Crystal record: MgHg2S2Se (I4mm)

This crystal was built from MgPb2S2Se (I4mm; itself made from PbS by substitution) by replacing Pb by Hg.

How was it computed?
VASP relaxed the cell in r2SCAN, with PBE PAW potentials (Mg, S, Se, Hg), a 450 eV cutoff, Gaussian smearing of 0.1 eV. That geometry also served for the hybrid HSE06 (VASP). A copy was also relaxed with PBEsol (VASP).

Computing times, on virtual CPUs of a shared AMD EPYC server
Method | k-points | One run
r2SCAN (VASP) | 9×9×9 | not given
r2SCAN (GPAW) | 9×9×9 | 13 min on 8 CPUs
PBEsol (VASP) | 9×9×9 | not given
HSE06 (VASP) | 8×8×8 | not given
One run is the wall time to compute the 6-atom cell from scratch, at fixed geometry with those k-points, plus any analysis of its bands, orbitals and charges, which differs between methods. HSE06 (VASP) takes its exact exchange from every second k-point along each axis.

A machine-learned potential finds that this structure, once disturbed, distorts and gains at least 144 meV per atom. The formation energy's elemental references include the S8 molecule. HSE06 tends to make a metal's bands too wide and its moments too large, so a GGA is often nearer to measurement. The density of states is a broadened average over interpolated bands, and can be 20% or more from the value at the Fermi level itself.

Where are the atoms?
data_MgHg2S2Se
_symmetry_space_group_name_H-M 'I4mm'
_symmetry_Int_Tables_number 107
_cell_length_a 3.846
_cell_length_b 3.846
_cell_length_c 17.358
_cell_angle_alpha 90
_cell_angle_beta 90
_cell_angle_gamma 90
loop_
_atom_site_label
_atom_site_fract_x
_atom_site_fract_y
_atom_site_fract_z
Mg1 0 0 0.327
S1 0 0 0.1781
S2 0 0 0.8323
Se1 0 0 0.4965
Hg1 0 0 0.9931
Hg2 0 0 0.6729

What is known of its stability?
At 0 K, the machine-learned potential PET-OMAD-S finds it unstable, with imaginary vibration in a supercell of 24 atoms (down to 137i cm⁻¹).

What does the calculation predict?
Property | r2SCAN | HSE06 | PBEsol
Formation energy (eV/atom) | −0.539 | n/a | −0.483
Volume per atom (Å³) | 21.39 | n/a | 20.72
Density of states at E_F (states/eV per atom) | 0.20 | 0.13 | 0.24

It has no band gap in r2SCAN. It has none in HSE06 either. In GPAW, r2SCAN gives a formation energy of −0.588 eV/atom. SCAN in the program VASP has no result, as its relaxation didn't settle in 14 steps.